Relaxed structures: CoNiAs2

Superlattices of CoNiAs2 and CoNiP2 were built with (0001) interfaces. Each has n planes of As and then n of P, and n was varied. Each stands free: its atoms and lattice relaxed, so the two kinds of layer share one in-plane lattice. The two pure crystals are given unstrained, in the same structure.

CoNiAsP (P3m1), 3 + 3 superlattice, unstable to distortion according to a learned potential, relaxed in PBE:
{"group": "P3m1", "cell": {"a": 3.489, "c": 15.039}, "sites": [["As", "1b", "1/3", "2/3", 0.7473], ["As", "1c", "2/3", "1/3", 0.58], ["As", "1c", "2/3", "1/3", 0.9248], ["Co", "1a", 0, 0, 0.0123], ["Co", "1a", 0, 0, 0.3304], ["Co", "1a", 0, 0, 0.6619], ["Ni", "1a", 0, 0, 0.1712], ["Ni", "1a", 0, 0, 0.4899], ["Ni", "1a", 0, 0, 0.8366], ["P", "1b", "1/3", "2/3", 0.0841], ["P", "1b", "1/3", "2/3", 0.4061], ["P", "1c", "2/3", "1/3", 0.2554]]}

CoNiAsP (P-3m1), 4 + 4 superlattice, unstable to distortion according to a learned potential, relaxed in PBE:
{"group": "P-3m1", "cell": {"a": 3.487, "c": 20.072}, "sites": [["As", "2d", "1/3", "2/3", 0.3036], ["As", "2d", "1/3", "2/3", 0.563], ["Co", "1a", 0, 0, 0], ["Co", "1b", 0, 0, 0.5], ["Co", "2c", 0, 0, 0.2385], ["Ni", "2c", 0, 0, 0.1195], ["Ni", "2c", 0, 0, 0.3696], ["P", "2d", "1/3", "2/3", 0.0563], ["P", "2d", "1/3", "2/3", 0.8156]]}
